Computed properties of HfSnGeSiO8 (Cmmm)

This crystal was built from Sn2GeSiO8 (Cmmm; itself made from SnO2 by substitution) by making a 2 + 2 superlattice of Sn and Hf (001) planes (on the ordered crystal's own axes).

Structure relaxed by r2SCAN in the program VASP. Also run on that structure: the hybrid PBE0 (VASP). Relaxed separately: PBEsol (VASP) and the machine-learned potential MACE-MPA-0.

Computing times, on virtual CPUs of a shared Intel Xeon server
Method | k-points | One run
r2SCAN (VASP) | 4×4×2 | not given
r2SCAN (GPAW) | 4×4×2 | 6.6 min on 8 CPUs
PBEsol (VASP) | 4×4×2 | not given
SCAN (GPAW) | 4×4×2 | 6.5 min on 8 CPUs
PBE0 (VASP) | 3×3×1 | not given
MACE-MPA-0 | n/a | under 1 s on 1 CPU
One run is the wall time to compute the 24-atom cell from scratch, at fixed geometry with those k-points, plus any analysis of its bands, orbitals and charges, which differs between methods.

Orthorhombic, Cmmm (No. 65), with a = 6.377 Å, b = 6.515 Å, c = 12.002 Å
O 8o (0.210, 0, 0.2496), 8n (0, 0.319, 0.3814), 8n (0, 0.319, 0.1188), 4h (0.220, 0, 1/2), 4g (0.220, 0, 0)
Si 2c (0, 1/2, 1/2), 2b (0, 1/2, 0)
Ge 4l (0, 1/2, 0.2498)
Hf 4k (0, 0, 0.3767)
Sn 4k (0, 0, 0.1224)

Hf has 6 O at 2.03 to 2.08 Å; Si has 6 O at 1.78 to 1.85 Å; Sn has 6 O at 2.03 to 2.08 Å.

At 0 K, MACE-MPA-0 finds no imaginary vibration at the zone centre.

Band gap (eV): r2SCAN gives 2.70, PBE0 gives 4.59, PBEsol gives 1.94
Formation energy (eV/atom): r2SCAN gives −2.526, PBEsol gives −2.397, MACE-MPA-0 gives −2.422
Volume per atom (Å³): r2SCAN gives 10.39, PBEsol gives 10.44, MACE-MPA-0 gives 10.65
Bulk modulus (GPa): MACE-MPA-0 gives 209
Harmonic-mean electron mass (m_e): r2SCAN gives 0.376, PBEsol gives 0.341
Harmonic-mean hole mass (m_e): r2SCAN gives 1.55, PBEsol gives 1.52

In r2SCAN the gap is direct in this ordered cell; the valence edge is mainly O p.